Relaxed structures: TaSiC2

The amount of Al in TaSiC2 was varied, by putting it in place of one Si atom (site 3 of 3) in cells of 36 and 24 atoms. In each cell the atoms and the lattice relaxed.

Al substituting for Si (site 3 of 3) in TaSiC2 (P3m1), 11.1% Al, relaxed in PBEsol (VASP):
{"group": "P31m", "cell": {"a": 5.568, "c": 16.412}, "sites": [["Al", "1a", 0, 0, 0.1679], ["C", "1a", 0, 0, 0.0398], ["C", "1a", 0, 0, 0.7111], ["C", "2b", "1/3", "2/3", 0.0458], ["C", "2b", "1/3", "2/3", 0.7109], ["C", "3c", 0, 0.3333, 0.5595], ["C", "3c", 0, 0.3524, 0.1982], ["C", "3c", 0, 0.6649, 0.3774], ["C", "3c", 0, 0.6664, 0.8627], ["Si", "1a", 0, 0, 0.828], ["Si", "2b", "1/3", "2/3", 0.167], ["Si", "2b", "1/3", "2/3", 0.8279], ["Si", "3c", 0, 0.3332, 0.6754], ["Ta", "3c", 0, 0.3323, 0.3267], ["Ta", "3c", 0, 0.6649, 0.9931], ["Ta", "3c", 0, 0.6666, 0.5031]]}

Al substituting for Si (site 3 of 3) in TaSiC2 (P3m1), 16.7% Al, relaxed in PBEsol (VASP):
24
Lattice="3.2226 0 0 -1.6113 2.7908 0 0 0 32.8446" pbc="T T T"
C 0 1.861 0.658
Al 0 1.861 2.788
C 1.611 0.93 3.38
Ta 1.611 0.93 5.373
C 0 0 6.222
Ta 0 0 8.289
C 1.611 0.93 9.195
Si 1.611 0.93 11.102
C 0 1.861 11.683
Si 0 1.861 13.605
C 0 0 14.173
Ta 0 0 16.314
C 0 1.861 17.163
Si 0 1.861 19.12
C 1.611 0.93 19.628
Ta 1.611 0.93 21.793
C 0 0 22.609
Ta 0 0 24.673
C 1.611 0.93 25.596
Si 1.611 0.93 27.498
C 0 1.861 28.082
Si 0 1.861 30
C 0 0 30.569
Ta 0 0 32.712
